Relaxed structures: TaPt2SSe5

Sheets with different numbers of (001) layers were taken from layered TaPt2SSe5, stacked as in the bulk. Indices refer to the conventional cell of the ordered crystal (Cm). Each sheet stands free in vacuum, and its atoms and in-plane lattice relaxed.

A sheet of TaPt2SSe5 (Cm), 1 layer, relaxed in r2SCAN+D3(BJ):
9
Lattice="9.3212 -0.0029 0 -0.6922 3.5278 0 0 0 16.4743" pbc="T T F"
Se 1.953 0.383 6.541
Se 4.667 2.747 6.956
S 8.06 1.581 7.126
Ta 2.318 2.287 8.247
Pt 0.164 0.032 8.346
Pt 6.037 1.184 8.335
Se 3.957 0.776 9.65
Se 6.729 3.152 9.706
Se 0.633 1.956 10.006

A sheet of TaPt2SSe5 (Cm), 1 layer, relaxed in rVV10:
9
Lattice="9.4531 -0.011 0 -0.705 3.5932 0 0 0 16.4743" pbc="T T F"
Se 2.005 0.393 6.487
Se 4.715 2.791 6.934
S 8.18 1.605 7.115
Ta 2.323 2.322 8.233
Pt 0.19 0.037 8.342
Pt 6.115 1.2 8.34
Se 3.987 0.782 9.663
Se 6.819 3.204 9.741
Se 0.659 1.995 10.058

A sheet of TaPt2SSe5 (Cm), 2 layers, relaxed in r2SCAN+D3(BJ):
18
Lattice="9.3412 -0.0006 0 -0.6928 3.5309 0 0 0 22.4112" pbc="T T F"
Se 1.987 0.39 6.506
Se 4.719 2.759 6.987
S 8.069 1.583 7.133
Ta 2.352 2.295 8.208
Pt 0.178 0.035 8.312
Pt 6.075 1.192 8.386
Se 3.961 0.777 9.648
Se 6.783 3.164 9.751
Se 0.629 1.957 9.93
Se 2.138 0.419 12.517
Se 4.819 2.779 12.88
S 8.231 1.615 13.061
Ta 2.48 2.32 14.218
Pt 0.31 0.061 14.29
Pt 6.201 1.217 14.252
Se 4.136 0.812 15.597
Se 6.882 3.184 15.628
Se 0.775 1.986 15.952

A sheet of TaPt2SSe5 (Cm), 2 layers, relaxed in rVV10:
18
Lattice="9.4999 -0.0043 0 -0.706 3.598 0 0 0 22.4112" pbc="T T F"
Se 2.06 0.404 6.445
Se 4.804 2.811 6.997
S 8.21 1.611 7.164
Ta 2.378 2.335 8.18
Pt 0.213 0.042 8.324
Pt 6.179 1.212 8.441
Se 3.999 0.785 9.672
Se 6.895 3.221 9.847
Se 0.663 1.998 9.967
Se 2.195 0.431 12.466
Se 4.876 2.825 12.821
S 8.368 1.642 13.02
Pt 6.294 1.235 14.219
Ta 2.494 2.358 14.206
Pt 0.326 0.064 14.273
Se 4.188 0.822 15.593
Se 6.981 3.238 15.633
Se 0.793 2.024 15.989
